Relaxed structures: InGaAl4N6

In InGaAl4N6, one Al atom in 16 (site 3 of 4) was replaced by Mg, Sc or Ti. All runs used one cell of 48 atoms, in which the atoms and the lattice relaxed.

Mg substituting for Al (site 3 of 4) in InGaAl4N6 (P3m1), 1 in 16, relaxed in PBE (Quantum ESPRESSO):
{"group": "P3m1", "cell": {"a": 6.435, "c": 15.753}, "sites": [["Al", "1a", 0, 0, 0.1489], ["Al", "1a", 0, 0, 0.5117], ["Al", "1b", "1/3", "2/3", 0.9946], ["Al", "3d", 0.0004, 0.5002, 0.5107], ["Al", "3d", 0.3325, 0.1662, 0.9959], ["Al", "3d", 0.5002, 0.0004, 0.1524], ["Al", "3d", 0.5013, 0.0026, 0.8369], ["Ga", "1b", "1/3", "2/3", 0.6749], ["Ga", "3d", 0.3362, 0.1681, 0.6753], ["In", "1b", "1/3", "2/3", 0.3347], ["In", "3d", 0.3321, 0.1661, 0.3342], ["Mg", "1a", 0, 0, 0.8375], ["N", "1a", 0, 0, 0.2717], ["N", "1a", 0, 0, 0.6323], ["N", "1a", 0, 0, 0.9685], ["N", "1b", "1/3", "2/3", 0.1171], ["N", "1b", "1/3", "2/3", 0.4733], ["N", "1b", "1/3", "2/3", 0.8007], ["N", "3d", 0.0003, 0.5002, 0.2737], ["N", "3d", 0.0013, 0.5006, 0.6304], ["N", "3d", 0.333, 0.1665, 0.4735], ["N", "3d", 0.3365, 0.1682, 0.1182], ["N", "3d", 0.3525, 0.1762, 0.7979], ["N", "3d", 0.5, 0, 0.959]]}

Sc substituting for Al (site 3 of 4) in InGaAl4N6 (P3m1), 1 in 16, relaxed in PBE (Quantum ESPRESSO):
{"group": "P3m1", "cell": {"a": 6.459, "c": 15.732}, "sites": [["Al", "1a", 0, 0, 0.153], ["Al", "1a", 0, 0, 0.5112], ["Al", "1b", "1/3", "2/3", 0.9957], ["Al", "3d", 0, 0.5, 0.1547], ["Al", "3d", 0.0007, 0.5003, 0.5095], ["Al", "3d", 0.3354, 0.1677, 0.9975], ["Al", "3d", 0.5015, 0.0029, 0.8366], ["Ga", "1b", "1/3", "2/3", 0.6738], ["Ga", "3d", 0.3382, 0.1691, 0.6724], ["In", "1b", "1/3", "2/3", 0.3336], ["In", "3d", 0.3324, 0.1662, 0.3335], ["N", "1a", 0, 0, 0.2734], ["N", "1a", 0, 0, 0.6336], ["N", "1a", 0, 0, 0.9656], ["N", "1b", "1/3", "2/3", 0.1173], ["N", "1b", "1/3", "2/3", 0.4739], ["N", "1b", "1/3", "2/3", 0.8007], ["N", "3d", 0.0017, 0.5008, 0.6305], ["N", "3d", 0.3328, 0.1664, 0.4746], ["N", "3d", 0.3353, 0.1677, 0.1183], ["N", "3d", 0.3536, 0.1768, 0.7974], ["N", "3d", 0.5, 0, 0.2745], ["N", "3d", 0.5001, 0.0003, 0.9586], ["Sc", "1a", 0, 0, 0.8338]]}

Ti substituting for Al (site 3 of 4) in InGaAl4N6 (P3m1), 1 in 16, spin-polarized, relaxed in PBE (Quantum ESPRESSO):
{"group": "P3m1", "cell": {"a": 6.443, "c": 15.757}, "sites": [["Al", "1a", 0, 0, 0.1538], ["Al", "1a", 0, 0, 0.5111], ["Al", "1b", "1/3", "2/3", 0.996], ["Al", "3d", 0.0002, 0.5001, 0.1542], ["Al", "3d", 0.0004, 0.5002, 0.8373], ["Al", "3d", 0.0006, 0.5003, 0.5102], ["Al", "3d", 0.3359, 0.1679, 0.9963], ["Ga", "1b", "1/3", "2/3", 0.6738], ["Ga", "3d", 0.3363, 0.1682, 0.6721], ["In", "1b", "1/3", "2/3", 0.3337], ["In", "3d", 0.333, 0.1665, 0.334], ["N", "1a", 0, 0, 0.2731], ["N", "1a", 0, 0, 0.634], ["N", "1a", 0, 0, 0.9593], ["N", "1b", "1/3", "2/3", 0.1164], ["N", "1b", "1/3", "2/3", 0.4754], ["N", "1b", "1/3", "2/3", 0.8008], ["N", "3d", 0.0001, 0.5, 0.9581], ["N", "3d", 0.0012, 0.5006, 0.6321], ["N", "3d", 0.333, 0.1665, 0.4762], ["N", "3d", 0.3337, 0.1668, 0.1164], ["N", "3d", 0.3437, 0.1718, 0.7994], ["N", "3d", 0.5001, 0.0002, 0.2733], ["Ti", "1a", 0, 0, 0.8334]]}
